Relaxed structures: PtNiCu2Al6

In PtNiCu2Al6, one Al atom in 24 (site 6 of 6) was replaced by Si, Ga or In. All runs used one cell of 40 atoms, in which the atoms and the lattice relaxed.

PtNiCu2Al6 (P3m1), relaxed in HSE06:
{"group": "P3m1", "cell": {"a": 4.161, "c": 9.902}, "sites": [["Al", "1a", 0, 0, 0.173], ["Al", "1a", 0, 0, 0.6899], ["Al", "1b", "1/3", "2/3", 0.4901], ["Al", "1b", "1/3", "2/3", 0.982], ["Al", "1c", "2/3", "1/3", 0.3212], ["Al", "1c", "2/3", "1/3", 0.8285], ["Cu", "1c", "2/3", "1/3", 0.0738], ["Cu", "1c", "2/3", "1/3", 0.5816], ["Ni", "1a", 0, 0, 0.9309], ["Pt", "1a", 0, 0, 0.429]]}

Si substituting for Al (site 6 of 6) in PtNiCu2Al6 (P3m1), 1 in 24, relaxed in r2SCAN:
{"group": "P3m1", "cell": {"a": 8.282, "c": 9.868}, "sites": [["Al", "1a", 0, 0, 0.3118], ["Al", "1b", "1/3", "2/3", 0.1726], ["Al", "1b", "1/3", "2/3", 0.6791], ["Al", "1c", "2/3", "1/3", 0.0146], ["Al", "1c", "2/3", "1/3", 0.5017], ["Al", "3d", 0.0005, 0.5002, 0.8289], ["Al", "3d", 0.0007, 0.5003, 0.3122], ["Al", "3d", 0.1665, 0.3331, 0.5019], ["Al", "3d", 0.1682, 0.3364, 0.0181], ["Al", "3d", 0.3345, 0.1672, 0.1716], ["Al", "3d", 0.3348, 0.1674, 0.68], ["Cu", "1b", "1/3", "2/3", 0.4179], ["Cu", "1b", "1/3", "2/3", 0.9257], ["Cu", "3d", 0.3282, 0.1641, 0.9247], ["Cu", "3d", 0.3315, 0.1658, 0.4175], ["Ni", "1a", 0, 0, 0.0645], ["Ni", "3d", 0.5003, 0.0005, 0.0713], ["Pt", "1a", 0, 0, 0.5809], ["Pt", "3d", 0.5, 0.0001, 0.5743], ["Si", "1a", 0, 0, 0.8297]]}

Si substituting for Al (site 6 of 6) in PtNiCu2Al6 (P3m1), 1 in 24, relaxed in PBEsol:
{"group": "P3m1", "cell": {"a": 8.271, "c": 9.856}, "sites": [["Al", "1a", 0, 0, 0.3116], ["Al", "1b", "1/3", "2/3", 0.1731], ["Al", "1b", "1/3", "2/3", 0.6795], ["Al", "1c", "2/3", "1/3", 0.0142], ["Al", "1c", "2/3", "1/3", 0.5007], ["Al", "3d", 0.0006, 0.5003, 0.8286], ["Al", "3d", 0.0006, 0.5003, 0.312], ["Al", "3d", 0.1665, 0.333, 0.5013], ["Al", "3d", 0.1681, 0.3363, 0.0179], ["Al", "3d", 0.3345, 0.1673, 0.1722], ["Al", "3d", 0.3349, 0.1674, 0.6805], ["Cu", "1b", "1/3", "2/3", 0.4187], ["Cu", "1b", "1/3", "2/3", 0.9265], ["Cu", "3d", 0.3282, 0.1641, 0.9254], ["Cu", "3d", 0.3316, 0.1658, 0.4184], ["Ni", "1a", 0, 0, 0.0642], ["Ni", "3d", 0.5003, 0.0006, 0.0707], ["Pt", "1a", 0, 0, 0.5801], ["Pt", "3d", 0.5, 0.0001, 0.5735], ["Si", "1a", 0, 0, 0.8295]]}

Si substituting for Al (site 6 of 6) in PtNiCu2Al6 (P3m1), 1 in 24, relaxed in HSE06:
{"group": "P3m1", "cell": {"a": 8.318, "c": 9.867}, "sites": [["Al", "1a", 0, 0, 0.3097], ["Al", "1b", "1/3", "2/3", 0.1724], ["Al", "1b", "1/3", "2/3", 0.6787], ["Al", "1c", "2/3", "1/3", 0.0154], ["Al", "1c", "2/3", "1/3", 0.5078], ["Al", "3d", 0.0003, 0.5002, 0.8272], ["Al", "3d", 0.001, 0.5005, 0.3105], ["Al", "3d", 0.1667, 0.3334, 0.5079], ["Al", "3d", 0.1682, 0.3364, 0.0197], ["Al", "3d", 0.3346, 0.1673, 0.6798], ["Al", "3d", 0.3349, 0.1674, 0.1715], ["Cu", "1b", "1/3", "2/3", 0.4189], ["Cu", "1b", "1/3", "2/3", 0.926], ["Cu", "3d", 0.3283, 0.1642, 0.925], ["Cu", "3d", 0.3313, 0.1656, 0.4186], ["Ni", "1a", 0, 0, 0.0619], ["Ni", "3d", 0.5003, 0.0006, 0.0695], ["Pt", "1a", 0, 0, 0.5777], ["Pt", "3d", 0.5001, 0.0002, 0.5715], ["Si", "1a", 0, 0, 0.8277]]}

Ga substituting for Al (site 6 of 6) in PtNiCu2Al6 (P3m1), 1 in 24, relaxed in r2SCAN:
{"group": "P3m1", "cell": {"a": 8.287, "c": 9.901}, "sites": [["Al", "1a", 0, 0, 0.3112], ["Al", "1b", "1/3", "2/3", 0.172], ["Al", "1b", "1/3", "2/3", 0.6793], ["Al", "1c", "2/3", "1/3", 0.0165], ["Al", "1c", "2/3", "1/3", 0.5042], ["Al", "3d", 0.0001, 0.5001, 0.312], ["Al", "3d", 0.1669, 0.3338, 0.5029], ["Al", "3d", 0.167, 0.334, 0.0174], ["Al", "3d", 0.3325, 0.1662, 0.6794], ["Al", "3d", 0.3336, 0.1668, 0.1717], ["Al", "3d", 0.5003, 0.0006, 0.8287], ["Cu", "1b", "1/3", "2/3", 0.4176], ["Cu", "1b", "1/3", "2/3", 0.926], ["Cu", "3d", 0.3336, 0.1668, 0.4175], ["Cu", "3d", 0.335, 0.1675, 0.9263], ["Ga", "1a", 0, 0, 0.8289], ["Ni", "1a", 0, 0, 0.0705], ["Ni", "3d", 0.0001, 0.5001, 0.0709], ["Pt", "1a", 0, 0, 0.5712], ["Pt", "3d", 0.0001, 0.5001, 0.5742]]}

Ga substituting for Al (site 6 of 6) in PtNiCu2Al6 (P3m1), 1 in 24, relaxed in PBEsol:
{"group": "P3m1", "cell": {"a": 8.274, "c": 9.893}, "sites": [["Al", "1a", 0, 0, 0.3111], ["Al", "1b", "1/3", "2/3", 0.1726], ["Al", "1b", "1/3", "2/3", 0.6799], ["Al", "1c", "2/3", "1/3", 0.0164], ["Al", "1c", "2/3", "1/3", 0.5033], ["Al", "3d", 0, 0.5, 0.3119], ["Al", "3d", 0.1669, 0.3338, 0.5019], ["Al", "3d", 0.167, 0.334, 0.0169], ["Al", "3d", 0.3323, 0.1662, 0.6799], ["Al", "3d", 0.3335, 0.1668, 0.1723], ["Al", "3d", 0.5003, 0.0005, 0.8284], ["Cu", "1b", "1/3", "2/3", 0.4184], ["Cu", "1b", "1/3", "2/3", 0.9267], ["Cu", "3d", 0.3336, 0.1668, 0.4182], ["Cu", "3d", 0.3349, 0.1674, 0.927], ["Ga", "1a", 0, 0, 0.8286], ["Ni", "1a", 0, 0, 0.0701], ["Ni", "3d", 0.0001, 0.5001, 0.0705], ["Pt", "1a", 0, 0, 0.5709], ["Pt", "3d", 0.0001, 0.5001, 0.5736]]}

Ga substituting for Al (site 6 of 6) in PtNiCu2Al6 (P3m1), 1 in 24, relaxed in HSE06:
{"group": "P3m1", "cell": {"a": 8.323, "c": 9.904}, "sites": [["Al", "1a", 0, 0, 0.3095], ["Al", "1b", "1/3", "2/3", 0.1717], ["Al", "1b", "1/3", "2/3", 0.6789], ["Al", "1c", "2/3", "1/3", 0.0181], ["Al", "1c", "2/3", "1/3", 0.5104], ["Al", "3d", 0, 0.5, 0.3102], ["Al", "3d", 0.1669, 0.3338, 0.509], ["Al", "3d", 0.1669, 0.3339, 0.0191], ["Al", "3d", 0.3326, 0.1663, 0.6789], ["Al", "3d", 0.3337, 0.1668, 0.1715], ["Al", "3d", 0.5003, 0.0006, 0.8269], ["Cu", "1b", "1/3", "2/3", 0.4185], ["Cu", "1b", "1/3", "2/3", 0.9262], ["Cu", "3d", 0.3337, 0.1669, 0.4184], ["Cu", "3d", 0.3351, 0.1675, 0.9264], ["Ga", "1a", 0, 0, 0.8271], ["Ni", "1a", 0, 0, 0.0694], ["Ni", "3d", 0.0001, 0.5001, 0.0691], ["Pt", "1a", 0, 0, 0.5682], ["Pt", "3d", 0.0001, 0.5001, 0.5712]]}

In substituting for Al (site 6 of 6) in PtNiCu2Al6 (P3m1), 1 in 24, relaxed in r2SCAN:
{"group": "P3m1", "cell": {"a": 8.31, "c": 9.962}, "sites": [["Al", "1a", 0, 0, 0.3106], ["Al", "1b", "1/3", "2/3", 0.1721], ["Al", "1b", "1/3", "2/3", 0.6791], ["Al", "1c", "2/3", "1/3", 0.019], ["Al", "1c", "2/3", "1/3", 0.5008], ["Al", "3d", 0.0003, 0.5001, 0.3118], ["Al", "3d", 0.0005, 0.5002, 0.8287], ["Al", "3d", 0.167, 0.3341, 0.0217], ["Al", "3d", 0.1673, 0.3347, 0.5035], ["Al", "3d", 0.3343, 0.1672, 0.1721], ["Al", "3d", 0.3388, 0.1694, 0.6764], ["Cu", "1b", "1/3", "2/3", 0.4171], ["Cu", "1b", "1/3", "2/3", 0.9261], ["Cu", "3d", 0.3354, 0.1677, 0.4166], ["Cu", "3d", 0.3433, 0.1716, 0.9271], ["In", "1a", 0, 0, 0.8273], ["Ni", "1a", 0, 0, 0.079], ["Ni", "3d", 0.0003, 0.5001, 0.071], ["Pt", "1a", 0, 0, 0.5607], ["Pt", "3d", 0.0003, 0.5002, 0.5739]]}

In substituting for Al (site 6 of 6) in PtNiCu2Al6 (P3m1), 1 in 24, relaxed in PBEsol:
{"group": "P3m1", "cell": {"a": 8.295, "c": 9.953}, "sites": [["Al", "1a", 0, 0, 0.3106], ["Al", "1b", "1/3", "2/3", 0.1726], ["Al", "1b", "1/3", "2/3", 0.6796], ["Al", "1c", "2/3", "1/3", 0.019], ["Al", "1c", "2/3", "1/3", 0.5002], ["Al", "3d", 0.0004, 0.5002, 0.3117], ["Al", "3d", 0.0005, 0.5003, 0.8284], ["Al", "3d", 0.1669, 0.3339, 0.021], ["Al", "3d", 0.1673, 0.3347, 0.5022], ["Al", "3d", 0.3342, 0.1671, 0.1727], ["Al", "3d", 0.3384, 0.1692, 0.6771], ["Cu", "1b", "1/3", "2/3", 0.4178], ["Cu", "1b", "1/3", "2/3", 0.9268], ["Cu", "3d", 0.3353, 0.1676, 0.4174], ["Cu", "3d", 0.3431, 0.1715, 0.9279], ["In", "1a", 0, 0, 0.827], ["Ni", "1a", 0, 0, 0.0784], ["Ni", "3d", 0.0003, 0.5001, 0.0706], ["Pt", "1a", 0, 0, 0.5607], ["Pt", "3d", 0.0003, 0.5002, 0.5734]]}

In substituting for Al (site 6 of 6) in PtNiCu2Al6 (P3m1), 1 in 24, relaxed in HSE06:
{"group": "P3m1", "cell": {"a": 8.345, "c": 9.966}, "sites": [["Al", "1a", 0, 0, 0.3091], ["Al", "1b", "1/3", "2/3", 0.1719], ["Al", "1b", "1/3", "2/3", 0.6786], ["Al", "1c", "2/3", "1/3", 0.0204], ["Al", "1c", "2/3", "1/3", 0.5062], ["Al", "3d", 0.0001, 0.5, 0.31], ["Al", "3d", 0.0007, 0.5003, 0.8269], ["Al", "3d", 0.167, 0.3339, 0.0234], ["Al", "3d", 0.1672, 0.3344, 0.5098], ["Al", "3d", 0.3346, 0.1673, 0.1718], ["Al", "3d", 0.3391, 0.1696, 0.676], ["Cu", "1b", "1/3", "2/3", 0.4181], ["Cu", "1b", "1/3", "2/3", 0.9262], ["Cu", "3d", 0.3356, 0.1678, 0.4175], ["Cu", "3d", 0.3431, 0.1716, 0.9271], ["In", "1a", 0, 0, 0.8257], ["Ni", "1a", 0, 0, 0.078], ["Ni", "3d", 0.0004, 0.5002, 0.0691], ["Pt", "1a", 0, 0, 0.5582], ["Pt", "3d", 0.0003, 0.5001, 0.5709]]}
